Relaxed structures: HfTiTe4

In HfTiTe4, one Te atom in 24 (site 2 of 4) was replaced by As or I. All runs used one cell of 36 atoms, in which the atoms and the lattice relaxed.

HfTiTe4 (P-3m1), relaxed in rev-vdW-DF2 (VASP):
{"group": "P-3m1", "cell": {"a": 3.853, "c": 26.223}, "sites": [["Hf", "2c", 0, 0, 0.3717], ["Te", "2d", "1/3", "2/3", 0.1855], ["Te", "2d", "1/3", "2/3", 0.4407], ["Te", "2d", "1/3", "2/3", 0.6974], ["Te", "2d", "1/3", "2/3", 0.9423], ["Ti", "2c", 0, 0, 0.1216]]}

As substituting for Te (site 2 of 4) in HfTiTe4 (P-3m1), 1 in 24, relaxed in r2SCAN+D3(BJ) (VASP):
{"group": "P31m", "cell": {"a": 6.713, "c": 26.191}, "sites": [["As", "1a", 0, 0, 0.1769], ["Hf", "3c", 0, 0.3333, 0.6281], ["Hf", "3c", 0, 0.3338, 0.3686], ["Te", "1a", 0, 0, 0.4366], ["Te", "1a", 0, 0, 0.6961], ["Te", "1a", 0, 0, 0.944], ["Te", "2b", "1/3", "2/3", 0.1847], ["Te", "2b", "1/3", "2/3", 0.4366], ["Te", "2b", "1/3", "2/3", 0.6961], ["Te", "2b", "1/3", "2/3", 0.9437], ["Te", "3c", 0, 0.6591, 0.0608], ["Te", "3c", 0, 0.6666, 0.8177], ["Te", "3c", 0, 0.6667, 0.5601], ["Te", "3c", 0, 0.6678, 0.3006], ["Ti", "3c", 0, 0.3156, 0.1248], ["Ti", "3c", 0, 0.3331, 0.8807]]}

As substituting for Te (site 2 of 4) in HfTiTe4 (P-3m1), 1 in 24, relaxed in rev-vdW-DF2 (VASP):
{"group": "P31m", "cell": {"a": 6.665, "c": 26.056}, "sites": [["As", "1a", 0, 0, 0.179], ["Hf", "3c", 0, 0.3334, 0.6279], ["Hf", "3c", 0, 0.334, 0.3693], ["Te", "1a", 0, 0, 0.4387], ["Te", "1a", 0, 0, 0.6976], ["Te", "1a", 0, 0, 0.9447], ["Te", "2b", "1/3", "2/3", 0.1862], ["Te", "2b", "1/3", "2/3", 0.4388], ["Te", "2b", "1/3", "2/3", 0.6976], ["Te", "2b", "1/3", "2/3", 0.9442], ["Te", "3c", 0, 0.6593, 0.0597], ["Te", "3c", 0, 0.6665, 0.8157], ["Te", "3c", 0, 0.6667, 0.5584], ["Te", "3c", 0, 0.6681, 0.2995], ["Ti", "3c", 0, 0.3166, 0.1251], ["Ti", "3c", 0, 0.333, 0.8799]]}

I substituting for Te (site 2 of 4) in HfTiTe4 (P-3m1), 1 in 24, relaxed in r2SCAN+D3(BJ) (VASP):
{"group": "P31m", "cell": {"a": 6.725, "c": 26.721}, "sites": [["Hf", "3c", 0, 0.3332, 0.3732], ["Hf", "3c", 0, 0.3333, 0.6287], ["I", "1a", 0, 0, 0.1823], ["Te", "1a", 0, 0, 0.4398], ["Te", "1a", 0, 0, 0.6952], ["Te", "1a", 0, 0, 0.9394], ["Te", "2b", "1/3", "2/3", 0.1836], ["Te", "2b", "1/3", "2/3", 0.4397], ["Te", "2b", "1/3", "2/3", 0.6952], ["Te", "2b", "1/3", "2/3", 0.9398], ["Te", "3c", 0, 0.6662, 0.3066], ["Te", "3c", 0, 0.6667, 0.5621], ["Te", "3c", 0, 0.6668, 0.8159], ["Te", "3c", 0, 0.6754, 0.0586], ["Ti", "3c", 0, 0.3337, 0.8777], ["Ti", "3c", 0, 0.3571, 0.1194]]}

I substituting for Te (site 2 of 4) in HfTiTe4 (P-3m1), 1 in 24, relaxed in rev-vdW-DF2 (VASP):
{"group": "P31m", "cell": {"a": 6.684, "c": 26.291}, "sites": [["Hf", "3c", 0, 0.3331, 0.3733], ["Hf", "3c", 0, 0.3333, 0.6287], ["I", "1a", 0, 0, 0.1832], ["Te", "1a", 0, 0, 0.4421], ["Te", "1a", 0, 0, 0.6975], ["Te", "1a", 0, 0, 0.9409], ["Te", "2b", "1/3", "2/3", 0.1856], ["Te", "2b", "1/3", "2/3", 0.4421], ["Te", "2b", "1/3", "2/3", 0.6975], ["Te", "2b", "1/3", "2/3", 0.9413], ["Te", "3c", 0, 0.6659, 0.3045], ["Te", "3c", 0, 0.6667, 0.56], ["Te", "3c", 0, 0.6668, 0.814], ["Te", "3c", 0, 0.6745, 0.0567], ["Ti", "3c", 0, 0.3337, 0.8775], ["Ti", "3c", 0, 0.3548, 0.1198]]}
